Relaxed structures: HfIrCu4

In HfIrCu4, every Ir atom was replaced by Ru, Pd or Pt. Each began in the structure of HfIrCu4, and the atoms and the lattice relaxed within its symmetry.

HfIrCu4 (F-43m), relaxed in SOGGA11 (VASP):
{"group": "F-43m", "cell": {"a": 6.96}, "sites": [["Cu", "16e", 0.1245, 0.1245, 0.6245], ["Hf", "4a", 0, 0, 0], ["Ir", "4c", 0.25, 0.25, 0.25]]}

HfIrCu4 (F-43m), relaxed in SCAN (GPAW):
{"group": "F-43m", "cell": {"a": 6.752}, "sites": [["Cu", "16e", 0.1245, 0.1245, 0.6245], ["Hf", "4a", 0, 0, 0], ["Ir", "4c", 0.25, 0.25, 0.25]]}

HfRuCu4 (F-43m), relaxed in PBEsol (our DFT code):
{"group": "F-43m", "cell": {"a": 6.765}, "sites": [["Cu", "16e", 0.1245, 0.1245, 0.6245], ["Hf", "4a", 0, 0, 0], ["Ru", "4c", 0.25, 0.25, 0.25]]}

HfRuCu4 (F-43m), relaxed in LDA (VASP):
{"group": "F-43m", "cell": {"a": 6.699}, "sites": [["Cu", "16e", 0.1245, 0.1245, 0.6245], ["Hf", "4a", 0, 0, 0], ["Ru", "4c", 0.25, 0.25, 0.25]]}

HfRuCu4 (F-43m), relaxed in SOGGA11 (VASP):
{"group": "F-43m", "cell": {"a": 6.982}, "sites": [["Cu", "16e", 0.1245, 0.1245, 0.6245], ["Hf", "4a", 0, 0, 0], ["Ru", "4c", 0.25, 0.25, 0.25]]}

HfRuCu4 (F-43m), relaxed in SCAN (GPAW):
{"group": "F-43m", "cell": {"a": 6.769}, "sites": [["Cu", "16e", 0.1246, 0.1246, 0.6246], ["Hf", "4a", 0, 0, 0], ["Ru", "4c", 0.25, 0.25, 0.25]]}

HfPdCu4 (F-43m), relaxed in PBEsol (our DFT code):
{"group": "F-43m", "cell": {"a": 6.8}, "sites": [["Cu", "16e", 0.1245, 0.1245, 0.6245], ["Hf", "4a", 0, 0, 0], ["Pd", "4c", 0.25, 0.25, 0.25]]}

HfPdCu4 (F-43m), relaxed in LDA (VASP):
{"group": "F-43m", "cell": {"a": 6.731}, "sites": [["Cu", "16e", 0.1245, 0.1245, 0.6245], ["Hf", "4a", 0, 0, 0], ["Pd", "4c", 0.25, 0.25, 0.25]]}

HfPdCu4 (F-43m), relaxed in SOGGA11 (VASP):
{"group": "F-43m", "cell": {"a": 7.025}, "sites": [["Cu", "16e", 0.1246, 0.1246, 0.6246], ["Hf", "4a", 0, 0, 0], ["Pd", "4c", 0.25, 0.25, 0.25]]}

HfPdCu4 (F-43m), relaxed in SCAN (GPAW):
{"group": "F-43m", "cell": {"a": 6.802}, "sites": [["Cu", "16e", 0.1246, 0.1246, 0.6246], ["Hf", "4a", 0, 0, 0], ["Pd", "4c", 0.25, 0.25, 0.25]]}

HfPtCu4 (F-43m), relaxed in PBEsol (our DFT code):
{"group": "F-43m", "cell": {"a": 6.794}, "sites": [["Cu", "16e", 0.1246, 0.1246, 0.6246], ["Hf", "4a", 0, 0, 0], ["Pt", "4c", 0.25, 0.25, 0.25]]}

HfPtCu4 (F-43m), relaxed in LDA (VASP):
{"group": "F-43m", "cell": {"a": 6.73}, "sites": [["Cu", "16e", 0.1246, 0.1246, 0.6246], ["Hf", "4a", 0, 0, 0], ["Pt", "4c", 0.25, 0.25, 0.25]]}

HfPtCu4 (F-43m), relaxed in SOGGA11 (VASP):
{"group": "F-43m", "cell": {"a": 6.989}, "sites": [["Cu", "16e", 0.1245, 0.1245, 0.6245], ["Hf", "4a", 0, 0, 0], ["Pt", "4c", 0.25, 0.25, 0.25]]}

HfPtCu4 (F-43m), relaxed in SCAN (GPAW):
{"group": "F-43m", "cell": {"a": 6.782}, "sites": [["Cu", "16e", 0.1246, 0.1246, 0.6246], ["Hf", "4a", 0, 0, 0], ["Pt", "4c", 0.25, 0.25, 0.25]]}
